Relaxed structures from a DFT study of interstitial Si in As2Te3 (C2/m)

They can include metastable forms and reference structures, such as a clean host or a free molecule. Learned potentials proposed many of the starting structures, and made any amorphous part.

A periodic cell (As40SiTe60, charge +4), relaxed in r2SCAN+rVV10:
101
Lattice="-14.6132 0 -0.0479 -6.4507 10.0542 -9.9761 -6.4507 -10.0542 -9.9761" pbc="T T T"
Te -14.814 0.01 -19.528
As -17.406 0.02 -18.445
Te -12.622 -1.997 -17.056
Te -12.609 1.99 -17.082
Te -19.924 0.007 -17.007
Te -23.703 0.004 -16.612
Te -16.408 2.038 -16.576
Te -16.418 -2.014 -16.544
As -11.506 3.978 -15.594
As -11.546 -4.002 -15.543
As -18.842 -2.014 -15.469
As -11.548 0.009 -15.55
As -18.833 2.008 -15.494
As -15.166 -4.05 -14.44
As -22.413 -2.013 -14.358
As -15.173 0.025 -14.439
As -15.04 4.067 -14.41
As -22.392 1.997 -14.346
Te -10.259 -6.075 -13.354
Te -17.576 -4.062 -13.368
Te -17.582 0.032 -13.363
Te -17.492 4.066 -13.369
Te -10.253 -2.009 -13.308
Te -10.243 2.052 -13.332
Te -10.219 5.972 -13.256
Te -14.024 -6.075 -12.913
Te -14.113 -2.012 -12.864
Te -14.028 2.044 -12.908
Te -21.357 -4.038 -12.835
Te -21.351 0.004 -12.83
Te -21.296 4.032 -12.839
Te -13.979 6.055 -12.845
As -16.58 -6.201 -11.541
As -16.582 2.172 -11.532
As -9.393 -4.002 -11.382
As -16.539 -2.015 -11.38
As -9.391 -0.016 -11.388
As -16.577 6.102 -11.405
As -9.306 -7.955 -11.169
As -9.305 3.913 -11.177
As -9.302 8.038 -11.162
Te -19.141 -6.205 -10.439
Te -19.315 -2.03 -10.365
Te -19.142 2.173 -10.421
Te -11.926 -4.04 -10.305
Te -11.924 0.011 -10.31
Te -19.138 6.089 -10.346
Te -11.873 -8.045 -10.235
Te -11.873 4.013 -10.242
Te -11.866 8.038 -10.205
Te -15.62 -8.09 -9.698
Te -15.649 -4.08 -9.72
Te -15.645 0.054 -9.711
Te -15.622 4.068 -9.693
Te -8.364 -5.989 -9.605
Te -8.445 -2.016 -9.65
Te -8.362 1.959 -9.6
Te -15.628 8.046 -9.639
Te -8.362 6.024 -9.549
As -18.109 -4.419 -8.755
As -18.092 0.405 -8.729
As -18.162 -8.173 -8.63
As -10.995 -2.011 -8.582
As -18.166 4.166 -8.627
As -18.186 8.052 -8.574
As -10.966 -5.983 -8.508
As -10.964 1.957 -8.51
As -10.95 6.003 -8.472
Si -5.052 -1.983 -7.798
Te -13.497 -6.046 -7.109
Te -6.365 -4.093 -7.116
Te -13.605 -2.015 -7.141
Te -6.378 0.071 -7.077
Te -13.504 2.02 -7.124
Te -6.155 4.064 -7.09
Te -13.477 6.022 -7.034
Te -17.261 -6.07 -6.739
Te -17.253 2.054 -6.732
Te -10.05 -3.988 -6.634
Te -17.448 -2.021 -6.576
Te -10.06 -0.038 -6.635
Te -9.964 3.987 -6.604
Te -17.253 6.043 -6.637
As -12.507 -3.991 -5.631
As -12.52 -0.031 -5.636
As -5.043 2.091 -5.593
As -12.393 4.02 -5.529
As -4.714 -2.017 -4.656
As -8.592 -2.018 -4.398
As -8.588 1.953 -4.434
As -15.951 4.032 -4.379
As -15.868 -4.012 -4.289
As -15.881 -0.015 -4.296
Te -11.045 -2.015 -3.381
Te -11.04 1.956 -3.397
Te -3.78 0.056 -3.283
Te -7.529 -0.034 -2.869
Te -14.854 1.998 -2.875
Te -14.83 -2.009 -2.783
As -10.13 -0.07 -1.433
Te -12.691 -0.054 -0.377

A periodic cell (As40SiTe60), relaxed in r2SCAN+rVV10:
101
Lattice="-14.6132 0 -0.0479 -6.4507 10.0542 -9.9761 -6.4507 -10.0542 -9.9761" pbc="T T T"
Te -14.77 0.014 -19.657
As -17.31 -0.004 -18.549
Te -12.809 2.169 -17.531
Te -19.885 -0.014 -17.104
Te -12.559 -2.205 -17.049
Te -23.56 -0.027 -16.706
Te -16.355 -1.957 -16.589
Te -16.409 2.022 -16.624
As -11.807 4.05 -15.877
As -18.807 -1.998 -15.573
Si -11.138 -0.664 -15.617
As -18.835 2.002 -15.565
As -11.468 -4.228 -15.536
As -12.494 1.159 -15.128
As -22.431 -1.991 -14.494
As -15.054 -3.983 -14.399
As -14.908 0.102 -14.372
As -22.374 2.016 -14.344
As -15.08 4.018 -14.318
Te -10.364 -1.917 -13.492
Te -10.24 -6.057 -13.365
Te -17.497 -4.013 -13.374
Te -17.551 4.009 -13.382
Te -17.602 -0.012 -13.301
Te -10.187 5.981 -13.283
Te -10.143 2.086 -13.167
Te -21.359 -3.986 -12.951
Te -13.976 -6.004 -12.882
Te -13.955 -1.964 -12.879
Te -21.326 -0.049 -12.911
Te -21.25 4.04 -12.867
Te -13.994 6.039 -12.873
Te -14.167 2.046 -12.594
As -16.667 -1.945 -11.479
As -16.739 1.931 -11.467
As -9.313 -8.122 -11.406
As -16.558 -5.996 -11.409
As -16.575 5.983 -11.417
As -9.29 7.979 -11.408
As -9.318 -4.087 -11.31
As -9.267 0.121 -11.338
As -9.241 4.034 -11.328
Te -19.124 -6.026 -10.383
Te -19.118 5.996 -10.356
Te -11.853 -8.072 -10.321
Te -11.871 -4.021 -10.281
Te -19.152 -2.031 -10.346
Te -11.831 0.035 -10.27
Te -19.29 1.982 -10.26
Te -11.79 4.051 -10.261
Te -11.809 8.021 -10.306
Te -15.601 8.005 -9.756
Te -15.62 -8.046 -9.725
Te -8.378 -5.99 -9.681
Te -15.628 -4.025 -9.666
Te -8.343 -2.039 -9.655
Te -15.693 0.019 -9.699
Te -15.655 3.985 -9.7
Te -8.318 1.984 -9.584
Te -8.266 6.087 -9.6
As -18.154 -8.045 -8.68
As -18.104 7.959 -8.673
As -18.151 -3.999 -8.62
As -10.858 -2.003 -8.565
As -18.221 0.002 -8.609
As -18.19 3.933 -8.631
As -10.941 -6.054 -8.546
As -10.888 2.027 -8.521
As -10.796 6.066 -8.537
Te -6.239 -3.848 -7.255
Te -13.495 -6.044 -7.102
Te -13.479 -1.992 -7.082
Te -6.212 -0.027 -7.058
Te -13.454 2.024 -7.091
Te -6.182 3.92 -7.061
Te -13.436 6.043 -7.122
Te -17.264 1.967 -6.676
Te -17.201 5.961 -6.668
Te -17.415 -6.062 -6.643
Te -9.959 -4.045 -6.62
Te -17.267 -2.034 -6.648
Te -9.934 -0.011 -6.61
Te -9.924 4.031 -6.605
As -12.4 -4.011 -5.586
As -5.123 -2.026 -5.614
As -12.371 -0.005 -5.555
As -5.086 1.947 -5.557
As -12.383 4.043 -5.592
As -15.954 4.014 -4.45
As -15.92 -4.039 -4.423
As -8.639 -2.015 -4.442
As -15.906 -0.018 -4.419
As -8.616 2.021 -4.422
Te -11.079 -2.023 -3.412
Te -11.054 2.014 -3.388
Te -3.74 -0.043 -3.348
Te -14.834 -2.044 -2.929
Te -7.531 -0.012 -2.934
Te -14.849 2.006 -2.909
As -10.147 -0.002 -1.492
Te -12.67 -0.049 -0.404

A periodic cell (As40SiTe60, charge +1, atomic moments summing to 0.6 μB), relaxed in r2SCAN+rVV10:
101
Lattice="-14.6132 0 -0.0479 -6.4507 10.0542 -9.9761 -6.4507 -10.0542 -9.9761" pbc="T T T"
Te -14.771 0.017 -19.643
As -17.319 0.003 -18.545
Te -12.758 2.207 -17.358
Te -19.886 -0.01 -17.122
Te -12.58 -2.193 -17.039
Te -23.533 -0.048 -16.738
Te -16.36 -1.962 -16.604
Te -16.426 2.025 -16.633
As -11.736 4.175 -15.795
As -18.812 -1.992 -15.577
Si -11.084 -0.715 -15.627
As -18.857 2.005 -15.577
As -11.486 -4.233 -15.537
As -12.424 1.083 -15.018
As -22.404 -2.012 -14.482
As -15.072 -3.996 -14.389
As -22.427 2.007 -14.407
As -15.103 4.007 -14.3
As -15.034 0.073 -14.247
Te -10.339 -1.96 -13.495
Te -10.258 -6.058 -13.359
Te -17.519 -4.009 -13.381
Te -17.581 4.015 -13.378
Te -17.596 -0.003 -13.336
Te -10.222 2.093 -13.251
Te -10.226 6.018 -13.291
Te -14.008 -6.016 -12.881
Te -21.359 -4 -12.937
Te -21.345 -0.021 -12.946
Te -21.305 4.028 -12.917
Te -14.037 6.045 -12.872
Te -13.984 -1.987 -12.832
Te -14.192 2.065 -12.55
As -9.326 -8.124 -11.398
As -16.601 -6.015 -11.437
As -16.661 -1.98 -11.431
As -16.752 1.992 -11.409
As -16.622 6 -11.447
As -9.309 8.012 -11.409
As -9.336 -4.114 -11.306
As -9.321 0.097 -11.329
As -9.283 4.076 -11.333
Te -19.158 -6.029 -10.373
Te -19.183 -2.009 -10.38
Te -19.163 6.003 -10.375
Te -11.872 -8.077 -10.318
Te -11.888 -4.027 -10.292
Te -11.864 0.031 -10.278
Te -19.324 1.996 -10.282
Te -11.831 4.063 -10.269
Te -11.834 8.038 -10.303
Te -15.624 7.999 -9.765
Te -15.635 -8.036 -9.734
Te -8.392 -6.006 -9.661
Te -15.663 -4 -9.686
Te -8.381 -2.011 -9.665
Te -15.719 0.027 -9.682
Te -15.704 3.99 -9.694
Te -8.364 1.996 -9.612
Te -8.303 6.061 -9.627
As -18.162 -8.045 -8.67
As -18.132 7.957 -8.698
As -18.184 -3.981 -8.646
As -10.905 -2.018 -8.563
As -18.265 0.023 -8.621
As -18.245 3.955 -8.628
As -10.959 -6.075 -8.545
As -10.923 2.045 -8.533
As -10.849 6.082 -8.54
Te -6.253 -3.856 -7.251
Te -13.514 -6.042 -7.12
Te -13.508 -1.996 -7.104
Te -6.25 -0.005 -7.077
Te -13.486 2.036 -7.098
Te -6.222 3.93 -7.063
Te -13.448 6.053 -7.124
Te -17.378 -6.004 -6.672
Te -17.303 -2.002 -6.661
Te -17.304 1.978 -6.683
Te -17.226 5.948 -6.693
Te -9.989 -4.042 -6.628
Te -9.975 -0.003 -6.608
Te -9.947 4.036 -6.613
As -12.429 -4.014 -5.598
As -5.149 -1.993 -5.623
As -12.417 0.003 -5.578
As -5.127 1.958 -5.566
As -12.398 4.047 -5.589
As -8.681 -2.01 -4.453
As -15.967 -4.024 -4.447
As -15.933 -0.01 -4.429
As -8.653 2.019 -4.437
As -15.972 4.015 -4.45
Te -11.116 -2.015 -3.406
Te -11.086 2.017 -3.385
Te -3.763 -0.03 -3.341
Te -14.863 -2.032 -2.936
Te -7.568 -0.009 -2.942
Te -14.874 2.012 -2.917
As -10.162 -0.005 -1.491
Te -12.693 -0.032 -0.391

A periodic cell (As20SiTe30, charge +2), relaxed in r2SCAN+rVV10:
51
Lattice="-0.8559 0 9.9521 7.3066 -10.0542 0.0239 7.3066 10.0542 0.0239" pbc="T T T"
Te 5.374 1.987 0.34
Te 5.409 -6.031 0.363
Te 5.413 -2.012 0.359
Te 12.675 0.028 0.369
Te 5.284 6.032 0.362
As 9.951 -4.026 1.038
As 2.911 -2.065 1.415
As 10.154 0.155 1.405
As 2.853 1.86 1.376
As 10.21 4.075 1.442
Te 7.396 -4.022 2.692
Te 7.481 -8.015 2.763
Te 7.485 -0.033 2.771
Te 7.508 4.064 2.913
Te 7.519 8.002 2.895
Si 5.267 6.031 3.113
Te 3.755 -4.022 3.367
Te 11.015 -1.878 3.398
Te 3.661 0.039 3.391
Te 10.967 1.972 3.413
Te 3.7 3.894 3.375
As 8.456 -5.947 4.187
As 8.471 -2.107 4.191
As 1.186 0.067 4.255
As 8.5 1.934 4.285
As 8.646 6.037 4.395
As 5.345 -6.015 5.787
As 5.34 -2.03 5.784
As 12.644 0.024 5.782
As 5.341 1.986 5.751
As 5.319 6.035 5.89
Te 10.113 -4.018 6.533
Te 2.849 -2.002 6.568
Te 10.118 0.011 6.618
Te 2.818 1.997 6.592
Te 10.159 4.01 6.589
Te 6.294 -8.043 7.289
Te 6.316 -4.022 7.306
Te 6.298 -0.006 7.28
Te 6.321 3.934 7.319
Te 6.322 8.131 7.322
As 3.597 -4.024 8.524
As 10.856 -1.864 8.514
As 3.546 3.873 8.481
As 3.6 -0.03 8.563
As 10.9 2.041 8.59
Te 8.308 -6.122 9.5
Te 8.311 -1.926 9.509
Te 1.049 -0.074 9.596
Te 8.349 2.082 9.619
Te 8.398 6.031 9.659

A periodic cell (As20SiTe30, charge +2), relaxed in r2SCAN+rVV10:
51
Lattice="-0.8559 0 9.9521 7.3066 -10.0542 0.0239 7.3066 10.0542 0.0239" pbc="T T T"
Te 5.478 2.061 0.209
Te 5.514 -2.066 0.334
Te 5.342 6.012 0.317
Te 5.462 -6.066 0.413
Te 12.735 0.014 0.405
As 3.012 1.983 1.272
As 2.96 -2.099 1.355
As 10.098 -3.96 1.528
As 10.177 0.086 1.498
As 10.21 4.033 1.451
Te 7.483 7.758 2.439
Te 7.564 3.934 2.738
Te 7.62 0.05 2.797
Te 7.635 -8.141 2.936
Te 7.64 -3.951 3.017
Te 11.11 -1.976 3.346
Te 4.121 -0.028 3.293
Te 3.679 -4.052 3.434
Te 11.058 2.001 3.425
Te 3.873 4.047 3.375
As -0.072 -0.375 4.208
As 8.469 5.989 4.171
As 8.589 2.011 4.325
As 8.68 -1.873 4.371
Si 2.026 0.66 4.366
As 8.915 -5.698 4.662
As 5.107 2.01 5.58
As 5.079 6.037 5.569
As 5.305 -6.087 5.733
As 5.247 -2.066 5.664
As 12.122 0.021 5.819
Te 9.879 -3.945 6.544
Te 2.539 1.926 6.517
Te 2.798 -2.089 6.637
Te 10.138 4.024 6.631
Te 9.723 0.045 6.843
Te 6.11 4.02 7.043
Te 6.198 0.019 7.067
Te 6.055 8.029 7.091
Te 6.192 -8.15 7.2
Te 6.337 -4.071 7.184
As 3.652 -0.218 8.521
As 3.716 -4.091 8.57
As 10.875 2.104 8.631
As 3.594 4.114 8.667
As 10.827 -1.855 8.752
Te 1.148 -0.091 9.605
Te 8.479 6.009 9.626
Te 8.368 -6.086 9.714
Te 8.364 2.085 9.686
Te 8.305 -1.99 9.77

A periodic cell (As40SiTe60, charge +4), relaxed in r2SCAN+rVV10:
101
Lattice="-14.6132 0 -0.0479 -6.4507 10.0542 -9.9761 -6.4507 -10.0542 -9.9761" pbc="T T T"
Te -14.798 -0.037 -19.648
As -17.31 -0.169 -18.563
Te -12.678 2.035 -17.106
Te -12.633 -2.004 -17.048
Te -19.948 -0.117 -16.934
Te -16.409 -2.033 -16.638
Te -23.762 0.046 -16.596
Te -16.458 1.901 -16.404
As -18.866 -2.161 -15.584
As -11.619 0.034 -15.581
As -11.638 4.036 -15.57
As -11.515 -4.009 -15.489
As -18.811 1.581 -15.176
As -22.389 -1.926 -14.494
As -22.395 2.041 -14.355
As -15.046 -4.036 -14.302
As -15.065 -0.017 -14.27
As -15.102 4.022 -14.262
Te -10.22 -6.03 -13.408
Te -10.197 -1.941 -13.362
Te -17.583 -0.095 -13.351
Te -17.494 -4.041 -13.303
Te -10.234 2.043 -13.296
Te -10.219 6.021 -13.301
Te -17.554 4.027 -13.241
Te -21.354 -3.973 -12.956
Te -21.313 0.041 -12.878
Te -13.976 -6.033 -12.781
Te -13.986 -2.008 -12.825
Te -14.018 2.001 -12.791
Te -21.323 4.028 -12.815
Te -14.02 6.052 -12.798
As -9.244 -8.229 -11.564
As -9.247 -3.828 -11.561
As -16.647 -6.024 -11.402
As -9.292 0.111 -11.387
As -9.298 4.028 -11.402
As -9.287 7.943 -11.387
As -16.649 2.03 -11.322
As -16.654 6.01 -11.317
As -16.589 -2.111 -11.24
Te -11.913 -8.169 -10.505
Te -11.919 -3.895 -10.498
Te -19.191 -6.026 -10.337
Te -19.164 -2.015 -10.306
Te -11.838 0.048 -10.314
Te -19.179 2.011 -10.261
Te -11.858 4.03 -10.332
Te -19.179 6.046 -10.254
Te -11.833 8.008 -10.323
Si -10.892 -6.031 -9.684
Te -8.401 -6.027 -9.732
Te -8.348 -1.96 -9.68
Te -15.69 4.026 -9.662
Te -15.658 -8.002 -9.581
Te -15.662 -4.049 -9.587
Te -15.652 -0.018 -9.61
Te -8.329 2.047 -9.635
Te -8.329 6.01 -9.632
Te -15.652 8.076 -9.607
As -18.254 -7.993 -8.566
As -18.252 -4.036 -8.572
As -10.863 -1.827 -8.581
As -10.869 2.094 -8.583
As -10.868 5.971 -8.582
As -18.21 -0.016 -8.548
As -18.251 4.023 -8.527
As -18.206 8.077 -8.544
As -11.267 -6.029 -7.373
Te -13.5 2.071 -7.164
Te -13.502 5.988 -7.166
Te -6.231 -4.024 -7.136
Te -6.186 0.016 -7.08
Te -13.483 -1.886 -6.95
Te -6.152 4.029 -7.016
Te -13.698 -6.079 -6.753
Te -17.348 -6.018 -6.659
Te -9.952 0.039 -6.666
Te -17.314 -2.038 -6.632
Te -17.248 1.998 -6.639
Te -9.97 4.031 -6.644
Te -17.247 6.057 -6.629
Te -9.99 -3.904 -6.442
As -5.173 -2.021 -5.616
As -12.405 0.171 -5.605
As -12.432 4.029 -5.626
As -5.061 2.018 -5.513
As -12.32 -3.568 -5.183
As -15.915 -0.074 -4.506
As -15.968 4.028 -4.527
As -15.928 -4.041 -4.383
As -8.616 -1.99 -4.305
As -8.603 2.033 -4.332
Te -11.141 -1.895 -3.387
Te -3.732 -0.059 -3.39
Te -11.049 2.038 -3.333
Te -14.894 1.97 -2.973
Te -14.847 -2.04 -2.896
Te -7.537 -0.003 -2.863
As -10.132 0.119 -1.244
Te -12.708 0.022 -0.318

A periodic cell (As20SiTe30, charge +4), relaxed in r2SCAN+rVV10:
51
Lattice="-0.8559 0 9.9521 7.3066 -10.0542 0.0239 7.3066 10.0542 0.0239" pbc="T T T"
Te 5.27 -6.007 0.293
Te 5.32 -1.941 0.369
Te 12.686 -0.081 0.438
Te 5.404 2.165 0.435
Te 5.442 6.027 0.458
As 9.997 3.913 1.031
As 10.084 -0.234 1.271
As 10.187 -4.047 1.405
As 2.785 -1.644 1.418
As 2.817 2.248 1.4
Te 7.29 -0.187 2.433
Te 7.341 -4.039 2.566
Te 7.385 -7.917 2.668
Te 7.518 8.296 3.019
Te 7.452 3.847 3.196
Te 3.674 0.15 3.331
Te 3.731 -3.868 3.442
Te 10.775 -1.989 3.421
Te 10.82 1.801 3.472
Te 3.497 4.086 3.45
As 8.233 -2.067 4.09
Si 9.843 4.054 4.066
As 8.263 -5.925 4.192
As 8.201 1.507 4.191
As 1.195 0.352 4.261
As 8.753 6.753 4.75
As 5.137 -1.958 5.709
As 5.276 -6.022 5.814
As 12.732 0.012 5.816
As 5.386 2.041 5.809
As 5.525 6.05 5.791
Te 10.314 -3.984 6.545
Te 2.615 -1.808 6.621
Te 10.23 -0.066 6.649
Te 2.888 2.118 6.607
Te 10.006 4.003 6.628
Te 6.159 -3.957 7.228
Te 6.291 -8.003 7.321
Te 6.209 -0.04 7.273
Te 6.425 4.037 7.327
Te 6.402 8.081 7.334
As 10.994 -2.097 8.526
As 3.699 4.153 8.537
As 10.937 1.753 8.572
As 3.527 -3.893 8.697
As 3.621 0.309 8.66
Te 8.429 -5.938 9.547
Te 8.409 -2.126 9.48
Te 8.334 1.866 9.452
Te 1.022 0.177 9.607
Te 8.262 6.07 9.678

A periodic cell (As40SiTe60, charge +4), relaxed in r2SCAN+rVV10:
101
Lattice="-14.6132 0 -0.0479 -6.4507 10.0542 -9.9761 -6.4507 -10.0542 -9.9761" pbc="T T T"
Te -14.818 -0.017 -19.689
As -17.375 -0.108 -18.754
Te -20.041 -0.25 -17.208
Te -12.669 -1.982 -17.052
Te -12.694 2.049 -17.089
Te -16.436 -1.999 -16.633
Te -23.792 0.022 -16.625
Te -16.517 1.836 -16.54
As -18.896 -2.132 -15.663
As -11.622 0.047 -15.566
As -11.636 4.053 -15.574
As -11.561 -4.004 -15.524
As -19.061 1.49 -15.53
As -22.429 -1.979 -14.473
As -22.389 2.029 -14.391
As -15.073 -4.01 -14.343
As -15.067 -0.03 -14.274
As -14.957 4.003 -14.207
Te -10.23 -6.026 -13.397
Te -17.555 3.998 -13.437
Te -10.171 6.021 -13.355
Te -17.502 -4.007 -13.301
Te -10.224 -1.973 -13.337
Te -17.515 -0.07 -13.268
Te -10.215 2.042 -13.318
Te -21.369 -3.995 -12.942
Te -21.335 0.01 -12.908
Te -21.282 4.01 -12.87
Te -14.02 -6.025 -12.831
Te -13.996 -2.031 -12.798
Te -13.983 1.996 -12.758
Te -14.014 6.066 -12.801
As -9.244 -8.125 -11.542
As -9.271 -3.939 -11.502
As -9.262 7.96 -11.451
As -16.627 -5.955 -11.384
As -16.619 -2.059 -11.351
As -9.271 0.07 -11.432
As -9.266 4.022 -11.409
As -16.643 1.894 -11.309
As -16.647 6.086 -11.251
Te -11.872 -8.103 -10.495
Te -11.888 -3.977 -10.439
Te -11.849 0.085 -10.362
Te -11.822 7.978 -10.414
Te -19.196 -6.001 -10.334
Te -19.181 -2.011 -10.315
Te -19.182 2.008 -10.294
Te -11.825 4.046 -10.344
Te -19.199 6.051 -10.283
Te -8.394 -6.039 -9.741
Te -8.379 -1.997 -9.697
Te -8.308 2.045 -9.672
Te -15.691 4.061 -9.667
Te -8.302 6.033 -9.671
Te -15.68 -8.017 -9.603
Te -15.664 -4.043 -9.599
Te -15.66 0.014 -9.62
Te -15.718 8.063 -9.645
As -10.951 -6.055 -9.026
As -10.947 -1.855 -8.705
As -18.279 -7.961 -8.569
As -18.245 -4.007 -8.59
As -10.839 2.1 -8.606
As -18.253 4.03 -8.56
As -10.826 6.008 -8.605
As -18.255 -0.017 -8.542
As -18.301 8.107 -8.547
Te -13.47 2.131 -7.172
Te -13.49 5.983 -7.209
Te -6.231 -4.001 -7.12
Te -6.174 0.009 -7.086
Te -6.175 4.035 -7.055
Te -13.491 -1.762 -7.006
Te -13.564 -6.312 -6.87
Te -17.354 -6.03 -6.651
Te -17.31 -2.016 -6.667
Te -9.928 0.055 -6.697
Te -17.273 2.016 -6.67
Te -9.944 4.053 -6.66
Te -17.303 6.062 -6.654
Te -10.011 -3.865 -6.577
Si -11.211 -6.015 -6.051
As -12.41 4.075 -5.657
As -5.14 -2.016 -5.596
As -12.335 0.274 -5.603
As -5.076 2.037 -5.544
As -12.339 -3.355 -5.265
As -15.924 -0.035 -4.501
As -15.976 4.038 -4.519
As -15.885 -4.066 -4.433
As -8.64 -1.979 -4.356
As -8.646 2.03 -4.375
Te -11.153 -1.847 -3.409
Te -3.74 -0.023 -3.401
Te -11.082 2.069 -3.359
Te -14.888 1.996 -2.983
Te -14.833 -2.036 -2.944
Te -7.583 0.003 -2.874
As -10.198 0.171 -1.298
Te -12.764 0.048 -0.332

A periodic cell (As20SiTe30, charge +4), relaxed in r2SCAN+rVV10:
51
Lattice="-0.8559 0 9.9521 7.3066 -10.0542 0.0239 7.3066 10.0542 0.0239" pbc="T T T"
Te 5.368 -5.944 0.402
Te 5.39 -2.008 0.418
Te 5.364 1.923 0.404
Te 12.763 0.12 0.544
Te 5.455 5.906 0.528
Si 11.468 -2.012 1.021
As 2.826 1.788 1.416
As 10.138 4.244 1.436
As 10.148 -4.545 1.511
As 2.829 -2.011 1.465
As 10.156 0.523 1.508
Te 7.348 -8.062 2.7
Te 7.436 -4.058 2.714
Te 7.447 0.037 2.713
Te 7.351 4.035 2.699
Te 7.406 8.042 2.672
Te 3.542 -4.01 3.455
Te 3.538 -0.013 3.458
Te 10.864 2.124 3.517
Te 3.554 3.906 3.497
Te 11.029 -2.013 3.555
As 8.425 -2.012 4.152
As 1.002 -0.007 4.187
As 8.313 6.034 4.209
As 8.3 -6.095 4.257
As 8.307 2.074 4.259
As 12.678 0.082 5.691
As 5.368 5.951 5.666
As 5.462 -5.983 5.804
As 5.443 -2.011 5.796
As 5.457 1.961 5.804
Te 10.156 -4.071 6.535
Te 10.159 0.053 6.538
Te 2.934 -2.013 6.555
Te 2.918 2 6.572
Te 10.226 4.036 6.591
Te 6.327 8.042 7.077
Te 6.348 -8.028 7.28
Te 6.387 -3.992 7.346
Te 6.386 -0.032 7.346
Te 6.344 4.004 7.28
As 10.806 -2.011 8.072
As 10.885 2.245 8.526
As 3.574 3.79 8.505
As 3.646 -3.916 8.58
As 3.644 -0.105 8.581
Te 8.36 -6.197 9.606
Te 8.484 -2.014 9.589
Te 1.077 -0.073 9.595
Te 8.363 2.173 9.601
Te 8.386 6.106 9.615

A periodic cell (As40SiTe60, charge +4), relaxed in r2SCAN+rVV10:
101
Lattice="-14.6132 0 -0.0479 -6.4507 10.0542 -9.9761 -6.4507 -10.0542 -9.9761" pbc="T T T"
Te -14.779 0.026 -19.654
As -17.336 0.001 -18.606
Te -19.936 0.001 -17.177
Te -12.596 -2.001 -17.098
Te -12.613 1.968 -17.019
Te -16.411 -2.014 -16.689
Te -23.69 -0.018 -16.671
Te -16.424 2.029 -16.629
As -18.86 -2.007 -15.674
As -18.897 2.023 -15.69
As -11.509 -0.038 -15.551
As -11.491 -3.953 -15.549
As -11.502 3.879 -15.414
As -15.119 -4.167 -14.615
As -15.117 0.118 -14.612
As -22.371 -2.021 -14.375
As -22.354 1.978 -14.363
As -15.098 4.057 -14.434
Te -17.521 -4.047 -13.467
Te -17.519 0.02 -13.477
Te -10.234 -6.038 -13.403
Te -10.205 -2.01 -13.355
Te -10.225 2.008 -13.39
Te -17.532 4.049 -13.365
Te -10.167 6.046 -13.335
Te -14.049 -2.025 -13.114
Te -14.039 -6.078 -12.961
Te -14.052 2.036 -12.955
Te -21.302 -4.026 -12.867
Te -21.299 -0.01 -12.865
Te -14.01 6.044 -12.907
Te -21.301 3.992 -12.836
As -16.561 -2.018 -11.992
As -16.665 -6.219 -11.489
As -16.671 2.169 -11.5
As -9.321 -8.081 -11.413
As -9.319 4.042 -11.417
As -16.58 6.082 -11.448
As -9.261 8.035 -11.384
As -9.285 -3.987 -11.335
As -9.282 -0.033 -11.346
Te -19.205 -6.171 -10.359
Te -19.123 -2.012 -10.397
Te -11.865 4.024 -10.355
Te -19.148 6.079 -10.372
Te -11.862 -8.043 -10.35
Te -11.86 -4.014 -10.342
Te -11.859 -0.004 -10.348
Te -19.218 2.146 -10.349
Te -11.822 8.043 -10.342
Te -15.654 -8.087 -9.717
Te -8.352 -6.014 -9.677
Te -8.338 -2.02 -9.664
Te -8.359 1.995 -9.674
Te -15.659 4.051 -9.725
Te -8.326 6 -9.676
Te -15.626 8.041 -9.705
Te -15.586 -4.1 -9.6
Te -15.597 0.098 -9.594
Si -16.927 -2.006 -9.167
As -10.911 -5.999 -8.654
As -10.925 1.995 -8.663
As -18.191 -8.201 -8.601
As -10.931 -1.998 -8.587
As -18.197 4.189 -8.606
As -10.88 6.037 -8.625
As -18.185 8.046 -8.613
As -18.376 -4.448 -8.509
As -18.39 0.432 -8.491
Te -13.523 -6.043 -7.198
Te -13.517 -2.007 -7.221
Te -13.531 2.025 -7.185
Te -13.488 6.041 -7.204
Te -6.197 -4.122 -7.115
Te -6.206 0.101 -7.109
Te -6.159 4.087 -7.03
Te -17.293 -6.104 -6.663
Te -10.029 -4.017 -6.658
Te -10.016 -0.003 -6.678
Te -17.295 2.085 -6.656
Te -9.985 4 -6.652
Te -17.227 6.049 -6.696
Te -17.299 -2.012 -6.594
As -12.489 -4.015 -5.7
As -5.228 -2 -5.742
As -12.464 0.003 -5.699
As -12.457 4.021 -5.715
As -5.04 2.197 -5.417
As -15.867 -4.056 -4.373
As -8.64 -2.02 -4.445
As -15.879 0.018 -4.374
As -8.639 1.949 -4.445
As -15.904 4.039 -4.391
Te -11.078 -2.012 -3.402
Te -3.722 -0.012 -3.352
Te -11.08 1.991 -3.384
Te -14.824 -2.015 -2.883
Te -7.556 -0.031 -2.924
Te -14.857 2.029 -2.867
As -10.138 -0.078 -1.474
Te -12.697 -0.049 -0.387
